Relaxed structures: MoN

Biaxial strain was applied to MoN in the (10-10) plane. Positive strain is tensile. The atoms and the rest of the lattice relaxed, so that the only stress is the imposed one.

MoN (P63/mmc), +0.75% biaxial strain in the (10-10) plane, relaxed in PBE (VASP):
{"group": "Cmcm", "cell": {"a": 2.883, "b": 4.929, "c": 5.728}, "sites": [["Mo", "4a", 0, 0, 0], ["N", "4c", 0, 0.3349, 0.25]]}

MoN (P63/mmc), +1.5% biaxial strain in the (10-10) plane, relaxed in PBE (VASP):
{"group": "Cmcm", "cell": {"a": 2.905, "b": 4.904, "c": 5.77}, "sites": [["Mo", "4a", 0, 0, 0], ["N", "4c", 0, 0.3364, 0.25]]}

MoN (P63/mmc), +2.25% biaxial strain in the (10-10) plane, relaxed in PBE (VASP):
{"group": "Cmcm", "cell": {"a": 2.926, "b": 4.881, "c": 5.813}, "sites": [["Mo", "4a", 0, 0, 0], ["N", "4c", 0, 0.3377, 0.25]]}

MoN (P63/mmc), +2.25% biaxial strain in the (10-10) plane, other dimensions held, relaxed in PBE (VASP):
{"group": "Cmcm", "cell": {"a": 2.926, "b": 4.956, "c": 5.813}, "sites": [["Mo", "4a", 0, 0, 0], ["N", "4c", 0, 0.3358, 0.25]]}
